Relaxed structures: LiLaSb2O7

Biaxial strain was applied to LiLaSb2O7 in the (001) plane. Positive strain is tensile. Indices refer to the conventional cell of the ordered crystal (I-4m2). The atoms and the rest of the lattice relaxed, so that the only stress is the imposed one.

LiLaSb2O7 (I-4m2), -1.5% biaxial strain in the (001) plane, relaxed in LDA (VASP):
{"group": "I-4m2", "cell": {"a": 3.816, "c": 19.785}, "sites": [["La", "2a", 0, 0, 0], ["Li", "2d", 0, 0.5, 0.75], ["O", "2b", 0, 0, 0.5], ["O", "4e", 0, 0, 0.2921], ["O", "4f", 0, 0.5, 0.086], ["O", "4f", 0, 0.5, 0.5874], ["Sb", "4e", 0, 0, 0.3854]]}

LiLaSb2O7 (I-4m2), -3% biaxial strain in the (001) plane, relaxed in LDA (VASP):
{"group": "I-4m2", "cell": {"a": 3.758, "c": 20.26}, "sites": [["La", "2a", 0, 0, 0], ["Li", "2d", 0, 0.5, 0.75], ["O", "2b", 0, 0, 0.5], ["O", "4e", 0, 0, 0.2927], ["O", "4f", 0, 0.5, 0.0864], ["O", "4f", 0, 0.5, 0.5876], ["Sb", "4e", 0, 0, 0.3838]]}

LiLaSb2O7 (I-4m2), -4.5% biaxial strain in the (001) plane, relaxed in LDA (VASP):
{"group": "I-4m2", "cell": {"a": 3.7, "c": 20.771}, "sites": [["La", "2a", 0, 0, 0], ["Li", "2d", 0, 0.5, 0.75], ["O", "2b", 0, 0, 0.5], ["O", "4e", 0, 0, 0.293], ["O", "4f", 0, 0.5, 0.087], ["O", "4f", 0, 0.5, 0.5879], ["Sb", "4e", 0, 0, 0.3819]]}

LiLaSb2O7 (I-4m2), -4.5% biaxial strain in the (001) plane, other dimensions held, relaxed in LDA (VASP):
{"group": "I-4m2", "cell": {"a": 3.7, "c": 19.356}, "sites": [["La", "2a", 0, 0, 0], ["Li", "2d", 0, 0.5, 0.75], ["O", "2b", 0, 0, 0.5], ["O", "4e", 0, 0, 0.2832], ["O", "4f", 0, 0.5, 0.0903], ["O", "4f", 0, 0.5, 0.5917], ["Sb", "4e", 0, 0, 0.3779]]}
